Orthorhombic Zn5S3SeTe from first principles

Zn5S3SeTe was modelled from Zn5S3SeTe (Imm2; itself made from Zn5S4Se by substitution) by rearranging the Se and Te atoms into a pattern of space group C222.

Method
The geometry is from PBEsol (GPAW, 500 eV cutoff) under symmetry constraints. Single-point runs followed with the hybrid PBE0 (VASP). Values from the machine-learned potential PET-OMAD-S follow a separate relaxation.

Computing times, on virtual CPUs of a shared server
Method | k-points | One run
PBEsol (GPAW) | 4×4×4 | 17 min on 8 CPUs
PBE0 (VASP) | 2×2×2 | not given
PET-OMAD-S | n/a | 3 s on 1 CPU
One run is the wall time to compute the 20-atom cell from scratch, at fixed geometry with those k-points, plus any analysis of its bands, orbitals and charges, which differs between methods.

Spin-orbit coupling is left out of the properties listed below, though the crystal holds Te. The formation energy's elemental references include the S8 molecule.

Structure
Orthorhombic, C222 (No. 21), with a = 5.565 Å, b = 27.630 Å, c = 5.560 Å
S 4h (0, 0.0929, 1/2), 4g (0, 0.4083, 0), 2c (0, 1/2, 1/2), 2a (0, 0, 0)
Zn 8l (0.261, 0.1387, 0.255), 4k (1/4, 1/4, 0.725), 8l (0.248, 0.0461, 3/4)
Se 4h (0, 0.3062, 1/2)
Te 4g (0, 0.1951, 0)

Properties
Property | Method and value
Band gap (eV) | PBEsol gives 1.29, PBE0 gives 3.11
Formation energy (eV/atom) | PBEsol gives −0.681, PET-OMAD-S gives −0.682
Volume per atom (Å³) | PBEsol gives 21.37, PET-OMAD-S gives 21.43
Bulk modulus (GPa) | PET-OMAD-S gives 67
Harmonic-mean electron mass (m_e) | PBEsol gives 0.130
Harmonic-mean hole mass (m_e) | PBEsol gives 0.35

In PBEsol the gap is direct in this ordered cell; the valence edge is mainly Te p and Se p; the conduction edge is mainly Zn s and S s.

Stability
At 0 K, PET-OMAD-S finds no imaginary vibration in a supercell of 80 atoms.